Relaxed structures: C10H16N2O8Pd

Hydrostatic pressure was applied to C10H16N2O8Pd. The atoms and the lattice relaxed at each pressure.

C10H16N2O8Pd (P1), at 0.5 GPa, relaxed in rVV10:
37
Lattice="4.7636 -0.0014 -0.0314 -1.2399 4.9266 0.049 -2.2978 -1.3331 13.1687" pbc="T T T"
H 1.084 2.843 0.047
C 4.115 -0.021 0.203
O 1.866 4.373 0.749
C 0.003 1.227 0.848
H 2.915 2.234 1.266
H 0.905 0.876 1.379
C 3.866 2.012 1.765
H -0.416 2.981 2.003
H 3.193 0.28 2.887
C 3.598 1.286 3.088
O 1.727 2.755 3.42
H -0.251 1.131 3.706
C 2.582 2.009 3.924
H 0.634 3.578 4.229
O -0.094 4.123 4.698
O 2.645 1.762 5.231
H 1.868 2.238 5.696
C -0.087 3.82 5.999
H -0.682 -0.047 6.142
O 0.684 2.977 6.485
C 0.17 -0.327 6.774
H 0.659 0.625 7.04
H -1.87 2.853 7.824
C -1.555 3.872 8.081
H -1.204 -0.524 8.403
H 0.354 3.22 8.897
O 1.927 0.912 9.079
C -0.542 3.756 9.239
C 1.104 0.212 9.7
H -1.829 2.266 9.964
N -1.191 2.988 10.352
O 0.515 0.643 10.794
H -0.456 2.499 10.886
Pd -0.899 -0.599 11.566
O 1.165 3.101 12.347
H -2.622 1.166 12.404
N -1.81 0.729 12.872

C10H16N2O8Pd (P1), at 1 GPa, relaxed in rVV10:
37
Lattice="4.7392 -0.0073 -0.0503 -1.2395 4.8978 0.0693 -2.3382 -1.2779 13.0632" pbc="T T T"
H 1.084 2.839 0.052
C 4.094 -0.026 0.202
O 1.842 4.351 0.77
C 0.011 1.227 0.858
H 2.899 2.228 1.251
H 0.912 0.875 1.389
C 3.849 2.009 1.751
H -0.407 2.983 2.002
H 3.173 0.278 2.872
C 3.574 1.286 3.073
O 1.708 2.766 3.391
H -0.252 1.14 3.711
C 2.555 2.014 3.901
H 0.609 3.58 4.18
O -0.125 4.124 4.643
O 2.606 1.761 5.207
H 1.826 2.238 5.667
C -0.127 3.818 5.94
H -0.73 -0.032 6.055
O 0.639 2.974 6.43
C 0.123 -0.304 6.689
H 0.606 0.651 6.953
H -1.909 2.848 7.763
C -1.597 3.869 8.017
H -1.246 -0.5 8.322
H 0.313 3.216 8.831
O 1.886 0.936 8.979
C -0.582 3.754 9.172
C 1.068 0.237 9.605
H -1.871 2.274 9.898
N -1.234 2.996 10.288
O 0.484 0.673 10.698
H -0.497 2.51 10.822
Pd -0.938 -0.557 11.475
H -2.661 1.211 12.303
O 1.1 3.115 12.263
N -1.848 0.778 12.772

C10H16N2O8Pd (P1), at 1 GPa, relaxed in r2SCAN+rVV10:
37
Lattice="4.7515 -0.0411 -0.0722 -1.2778 4.8981 0.0943 -2.3999 -1.2029 12.6543" pbc="T T T"
H 1.062 2.852 0.034
C 4.107 -0.026 0.172
O 1.808 4.373 0.741
C -0.004 1.262 0.838
H 2.878 2.189 1.144
H 0.879 0.924 1.396
C 3.82 2.016 1.664
H -0.483 3.038 1.913
H 3.188 0.308 2.815
C 3.556 1.325 2.992
O 1.68 2.769 3.261
H -0.291 1.256 3.665
C 2.514 2.033 3.788
H 0.589 3.573 4.006
O -0.146 4.117 4.45
O 2.536 1.79 5.08
H 1.75 2.264 5.516
C -0.18 3.813 5.732
H -0.761 -0.092 5.786
O 0.569 2.977 6.235
C 0.088 -0.325 6.43
H 0.539 0.643 6.674
H -1.957 2.84 7.541
C -1.657 3.86 7.781
H -1.265 -0.516 8.057
H 0.242 3.218 8.607
O 1.869 0.914 8.693
C -0.648 3.763 8.93
C 1.036 0.246 9.311
H -1.924 2.305 9.661
N -1.311 3.039 10.044
O 0.433 0.702 10.369
H -0.585 2.584 10.602
Pd -0.986 -0.492 11.122
H -2.712 1.265 11.86
O 1.033 3.18 11.884
N -1.907 0.858 12.347

C10H16N2O8Pd (P1), at 1.5 GPa, relaxed in rVV10:
37
Lattice="4.7232 -0.0177 -0.0672 -1.2459 4.885 0.0915 -2.3755 -1.2196 12.9369" pbc="T T T"
H 1.081 2.84 0.057
C 4.08 -0.033 0.2
O 1.816 4.339 0.788
C 0.012 1.231 0.867
H 2.879 2.215 1.222
H 0.911 0.883 1.405
C 3.827 2.007 1.73
H -0.421 2.997 1.992
H 3.161 0.284 2.862
C 3.555 1.295 3.057
O 1.686 2.771 3.354
H -0.258 1.169 3.718
C 2.526 2.018 3.873
H 0.591 3.585 4.124
O -0.147 4.133 4.579
O 2.563 1.769 5.179
H 1.778 2.249 5.63
C -0.165 3.828 5.877
H -0.769 -0.024 5.955
O 0.595 2.983 6.377
C 0.084 -0.282 6.593
H 0.554 0.681 6.85
H -1.95 2.86 7.697
C -1.638 3.881 7.945
H -1.279 -0.473 8.228
H 0.273 3.229 8.755
O 1.857 0.962 8.862
C -0.619 3.772 9.095
C 1.038 0.27 9.495
H -1.9 2.293 9.828
N -1.267 3.021 10.216
O 0.455 0.714 10.585
H -0.529 2.542 10.754
Pd -0.968 -0.511 11.366
H -2.695 1.255 12.177
O 1.045 3.144 12.163
N -1.88 0.831 12.651

C10H16N2O8Pd (P1), at 1.5 GPa, relaxed in r2SCAN+rVV10:
37
Lattice="4.7267 -0.0445 -0.0851 -1.2746 4.8777 0.1148 -2.4242 -1.1479 12.5781" pbc="T T T"
H 1.064 2.847 0.045
C 4.085 -0.031 0.174
C 0.001 1.258 0.85
O 1.786 4.353 0.763
H 2.858 2.18 1.135
H 0.884 0.92 1.408
C 3.8 2.011 1.656
H -0.48 3.038 1.915
H 3.167 0.307 2.81
C 3.533 1.325 2.985
O 1.661 2.772 3.241
H -0.29 1.261 3.672
C 2.489 2.034 3.774
H 0.573 3.569 3.977
O -0.164 4.119 4.414
O 2.503 1.795 5.066
H 1.715 2.275 5.496
H -0.791 -0.069 5.72
C -0.206 3.821 5.696
O 0.539 2.985 6.205
C 0.058 -0.295 6.366
H 0.505 0.675 6.606
H -1.985 2.856 7.506
C -1.683 3.876 7.741
H -1.292 -0.476 7.997
O 1.835 0.95 8.616
H 0.215 3.233 8.563
C -0.673 3.78 8.887
C 1.007 0.284 9.241
H -1.95 2.327 9.618
N -1.337 3.061 10.002
O 0.41 0.743 10.299
H -0.611 2.606 10.559
Pd -1.009 -0.447 11.059
H -2.731 1.308 11.794
O 0.988 3.203 11.833
N -1.925 0.905 12.281
